Relaxed structures: ZrGe

In ZrGe, one Ge atom in 16 was replaced by Si, Ga or As. All runs used one cell of 32 atoms, in which the atoms and the lattice relaxed.

Si substituting for Ge in ZrGe (Pnma), 1 in 16, relaxed in r2SCAN:
32
Lattice="-7.1027 0 -5.4034 7.108 0 -5.4104 0.0027 -7.7986 -5.4069" pbc="T T T"
Si 0.323 -6.824 -12.734
Ge -3.212 -6.824 -11.639
Ge 3.902 -6.824 -11.643
Zr -1.238 -4.893 -11.528
Zr 1.244 -6.824 -10.151
Zr -5.837 -6.824 -10.097
Zr 1.264 -2.919 -10.104
Ge -3.881 -4.873 -9.979
Ge 3.212 -4.876 -9.988
Ge -0.332 -4.873 -8.934
Ge 6.782 -4.896 -8.919
Ge -0.323 -0.953 -8.915
Zr -2.286 -6.824 -8.817
Zr 4.818 -6.824 -8.819
Zr -2.284 -2.918 -8.818
Zr 4.821 -2.931 -8.822
Zr -4.83 -4.895 -7.395
Zr 2.297 -4.871 -7.403
Zr -4.808 -0.977 -7.4
Zr 2.276 -0.953 -7.398
Ge 0.344 -6.824 -7.287
Ge -6.763 -2.924 -7.277
Ge 0.342 -2.925 -7.28
Ge -3.21 -2.925 -6.235
Ge 3.896 -2.924 -6.238
Zr -1.251 -4.874 -6.105
Zr -1.241 -0.956 -6.121
Zr 5.854 -0.975 -6.109
Zr 1.261 -2.93 -4.697
Ge -3.884 -0.976 -4.572
Ge 3.21 -0.973 -4.581
Ge -0.334 -0.976 -3.527

Si substituting for Ge in ZrGe (Pnma), 1 in 16, relaxed in PBEsol:
32
Lattice="-7.0284 0 -5.3606 7.0327 0 -5.3663 0.0022 -7.7495 -5.3634" pbc="T T T"
Si 0.318 -6.781 -12.627
Ge -3.183 -6.781 -11.545
Ge 3.856 -6.781 -11.548
Zr -1.228 -4.861 -11.435
Zr 1.231 -6.781 -10.064
Zr -5.777 -6.781 -10.016
Zr 1.249 -2.901 -10.022
Ge -3.838 -4.842 -9.9
Ge 3.181 -4.845 -9.908
Ge -0.326 -4.842 -8.863
Ge 6.712 -4.863 -8.848
Zr 4.769 -2.912 -8.751
Ge -0.319 -0.949 -8.846
Zr -2.263 -6.781 -8.746
Zr 4.766 -6.781 -8.748
Zr -2.261 -2.9 -8.748
Zr -4.777 -4.863 -7.336
Zr 2.272 -4.841 -7.343
Zr -4.758 -0.971 -7.34
Zr 2.253 -0.949 -7.339
Ge 0.337 -6.781 -7.228
Ge -6.696 -2.906 -7.219
Ge 0.335 -2.906 -7.222
Ge -3.18 -2.907 -6.185
Ge 3.851 -2.905 -6.188
Zr -1.239 -4.843 -6.058
Zr -1.23 -0.951 -6.072
Zr 5.791 -0.969 -6.061
Zr 1.247 -2.911 -4.659
Ge -3.84 -0.97 -4.536
Ge 3.179 -0.967 -4.545
Ge -0.328 -0.97 -3.499

Ga substituting for Ge in ZrGe (Pnma), 1 in 16, relaxed in r2SCAN:
32
Lattice="-7.1171 0 -5.4103 7.1188 0 -5.4125 0.0008 -7.816 -5.4114" pbc="T T T"
Ga 0.325 -6.839 -12.719
Ge -3.205 -6.839 -11.662
Ge 3.887 -6.839 -11.658
Zr -1.268 -4.874 -11.521
Zr -5.842 -6.839 -10.138
Zr 1.264 -6.839 -10.115
Zr 1.261 -2.929 -10.114
Ge -3.891 -4.882 -9.995
Ge 3.219 -4.881 -9.998
Ge -0.333 -4.883 -8.937
Ge 6.799 -4.919 -8.918
Ge -0.319 -0.943 -8.917
Zr -2.293 -6.839 -8.829
Zr 4.803 -6.839 -8.842
Zr -2.288 -2.924 -8.827
Zr 4.83 -2.938 -8.828
Zr -4.815 -4.876 -7.409
Zr 2.295 -4.889 -7.409
Zr -4.823 -0.973 -7.408
Zr 2.303 -0.986 -7.41
Ge 0.33 -6.839 -7.294
Ge -6.785 -2.932 -7.29
Ge 0.333 -2.93 -7.291
Ge -3.221 -2.931 -6.242
Ge 3.897 -2.931 -6.243
Zr -1.262 -4.887 -6.111
Zr -1.269 -0.988 -6.11
Zr 5.856 -0.975 -6.112
Zr 1.26 -2.933 -4.703
Ge -3.892 -0.98 -4.584
Ge 3.218 -0.981 -4.587
Ge -0.334 -0.979 -3.526

Ga substituting for Ge in ZrGe (Pnma), 1 in 16, relaxed in PBEsol:
32
Lattice="-7.0421 0 -5.3673 7.0426 0 -5.368 0.0003 -7.764 -5.3676" pbc="T T T"
Ga 0.318 -6.794 -12.611
Ge -3.175 -6.794 -11.567
Ge 3.841 -6.794 -11.564
Zr -1.256 -4.841 -11.429
Zr -5.782 -6.794 -10.054
Zr 1.252 -6.794 -10.028
Zr 1.246 -2.908 -10.031
Ge -3.847 -4.85 -9.916
Ge 3.186 -4.848 -9.918
Ge -0.326 -4.85 -8.866
Zr -2.27 -6.794 -8.758
Zr 4.751 -6.794 -8.772
Ge 6.728 -4.885 -8.845
Zr -2.265 -2.905 -8.757
Zr 4.778 -2.918 -8.758
Ge -0.314 -0.938 -8.844
Zr -4.764 -4.843 -7.35
Zr 2.278 -0.98 -7.351
Zr 2.27 -4.856 -7.348
Zr -4.772 -0.967 -7.348
Ge 0.322 -6.794 -7.235
Ge -6.717 -2.913 -7.232
Ge 0.325 -2.91 -7.232
Ge -3.191 -2.912 -6.192
Ge 3.851 -2.911 -6.193
Zr -1.25 -4.855 -6.062
Zr -1.257 -0.982 -6.061
Zr 5.792 -0.968 -6.063
Zr 1.246 -2.915 -4.664
Ge 3.186 -0.975 -4.55
Ge -3.847 -0.973 -4.548
Ge -0.327 -0.973 -3.498

As substituting for Ge in ZrGe (Pnma), 1 in 16, relaxed in r2SCAN:
32
Lattice="-7.0974 0 -5.4173 7.0844 0 -5.4002 -0.0065 -7.854 -5.4088" pbc="T T T"
As 0.355 -6.872 -12.642
Ge -3.233 -6.872 -11.642
Ge 3.878 -6.872 -11.634
Zr -1.266 -4.918 -11.545
Zr -5.868 -6.872 -10.066
Zr 1.265 -6.872 -10.08
Zr 1.251 -2.957 -10.11
Ge -3.908 -4.915 -9.993
Ge 3.21 -4.913 -9.975
Ge -0.35 -4.92 -8.953
Ge 6.718 -4.851 -8.974
Ge -0.373 -1.04 -8.982
Zr -2.301 -6.872 -8.83
Zr 4.83 -6.872 -8.803
Zr -2.305 -2.965 -8.836
Zr 4.786 -2.925 -8.827
Zr -4.818 -4.912 -7.398
Zr 2.275 -4.908 -7.394
Zr -4.816 -0.983 -7.402
Zr 2.273 -0.979 -7.389
Ge 0.332 -6.872 -7.264
Ge -6.76 -2.945 -7.302
Ge 0.331 -2.946 -7.293
Ge -3.217 -2.941 -6.245
Ge 3.874 -2.95 -6.236
Zr -1.27 -4.902 -6.142
Zr -1.259 -0.973 -6.136
Zr 5.82 -0.988 -6.133
Zr 1.257 -2.934 -4.701
Ge -3.901 -0.976 -4.584
Ge 3.217 -0.978 -4.566
Ge -0.343 -0.971 -3.544

As substituting for Ge in ZrGe (Pnma), 1 in 16, relaxed in PBEsol:
32
Lattice="-7.0174 0 -5.3708 7.01 0 -5.3611 -0.0037 -7.8004 -5.3659" pbc="T T T"
As 0.346 -6.825 -12.559
Ge -3.196 -6.825 -11.548
Ge 3.839 -6.825 -11.543
Zr -1.245 -4.886 -11.452
Zr -5.798 -6.825 -9.987
Zr 1.251 -6.825 -10.01
Zr 1.242 -2.937 -10.029
Ge -3.856 -4.881 -9.913
Ge 3.184 -4.879 -9.899
Ge -0.338 -4.885 -8.879
Ge 6.656 -4.822 -8.9
Ge -0.358 -1.029 -8.905
Zr -2.272 -6.825 -8.758
Zr -2.276 -2.944 -8.762
Zr 4.738 -2.906 -8.757
Zr 4.781 -6.825 -8.734
Zr -4.764 -4.88 -7.337
Zr 2.255 -4.874 -7.338
Zr -4.758 -0.976 -7.343
Zr 2.25 -0.97 -7.333
Ge 0.331 -6.825 -7.211
Ge -6.686 -2.924 -7.239
Ge 0.328 -2.926 -7.234
Ge -3.181 -2.921 -6.192
Ge 3.833 -2.929 -6.187
Zr -1.251 -4.87 -6.089
Zr -1.241 -0.965 -6.086
Zr 5.763 -0.98 -6.085
Zr 1.246 -2.914 -4.663
Ge -3.853 -0.97 -4.547
Ge 3.188 -0.971 -4.533
Ge -0.334 -0.965 -3.513
